Relaxed structures: GaAl2PAs2

Hydrostatic pressure was applied to GaAl2PAs2. The atoms and the lattice relaxed at each pressure.

GaAl2PAs2 (P3m1), at 1.5 GPa, relaxed in PBEsol (VASP):
{"group": "P3m1", "cell": {"a": 3.936, "c": 9.647}, "sites": [["Al", "1b", "1/3", "2/3", 0.0072], ["Al", "1c", "2/3", "1/3", 0.6664], ["As", "1b", "1/3", "2/3", 0.7538], ["As", "1c", "2/3", "1/3", 0.4135], ["Ga", "1a", 0, 0, 0.3262], ["P", "1a", 0, 0, 0.0828]]}

GaAl2PAs2 (P3m1), at 3 GPa, relaxed in PBEsol (VASP):
{"group": "P3m1", "cell": {"a": 3.913, "c": 9.591}, "sites": [["Al", "1b", "1/3", "2/3", 0.0073], ["Al", "1c", "2/3", "1/3", 0.6664], ["As", "1b", "1/3", "2/3", 0.7539], ["As", "1c", "2/3", "1/3", 0.4136], ["Ga", "1a", 0, 0, 0.3262], ["P", "1a", 0, 0, 0.0827]]}

GaAl2PAs2 (P3m1), at 4.5 GPa, relaxed in PBEsol (VASP):
{"group": "P3m1", "cell": {"a": 3.892, "c": 9.54}, "sites": [["Al", "1b", "1/3", "2/3", 0.0073], ["Al", "1c", "2/3", "1/3", 0.6664], ["As", "1b", "1/3", "2/3", 0.754], ["As", "1c", "2/3", "1/3", 0.4136], ["Ga", "1a", 0, 0, 0.3262], ["P", "1a", 0, 0, 0.0826]]}

GaAl2PAs2 (P3m1), at 6 GPa, relaxed in PBEsol (VASP):
{"group": "P3m1", "cell": {"a": 3.872, "c": 9.491}, "sites": [["Al", "1b", "1/3", "2/3", 0.0074], ["Al", "1c", "2/3", "1/3", 0.6663], ["As", "1b", "1/3", "2/3", 0.754], ["As", "1c", "2/3", "1/3", 0.4136], ["Ga", "1a", 0, 0, 0.3261], ["P", "1a", 0, 0, 0.0825]]}
